Relaxed structures: SnSiC2

Superlattices of SnSiC2 and SnGeC2 were built with (001) interfaces. Each has n planes of Si and then n of Ge, and n was varied. Indices refer to the conventional cell of the ordered crystal (P-4m2). Each stands free: its atoms and lattice relaxed, so the two kinds of layer share one in-plane lattice. The two pure crystals are given unstrained, in the same structure.

Sn2SiGeC4 (P-4m2), 1 + 1 superlattice, relaxed in PBEsol (VASP):
{"group": "P-4m2", "cell": {"a": 3.344, "c": 9.541}, "sites": [["C", "2g", 0, 0.5, 0.1147], ["C", "2g", 0, 0.5, 0.6029], ["Ge", "1a", 0, 0, 0], ["Si", "1d", 0, 0, 0.5], ["Sn", "2f", 0.5, 0.5, 0.2553]]}

Sn2SiGeC4 (P-4m2), 2 + 2 superlattice, relaxed in PBEsol (VASP):
{"group": "P-4m2", "cell": {"a": 3.344, "c": 19.082}, "sites": [["C", "2g", 0, 0.5, 0.185], ["C", "2g", 0, 0.5, 0.4291], ["C", "2g", 0, 0.5, 0.6738], ["C", "2g", 0, 0.5, 0.9297], ["Ge", "2e", 0, 0, 0.1277], ["Si", "2e", 0, 0, 0.3777], ["Sn", "1b", 0.5, 0.5, 0], ["Sn", "1c", 0.5, 0.5, 0.5], ["Sn", "2f", 0.5, 0.5, 0.2553]]}
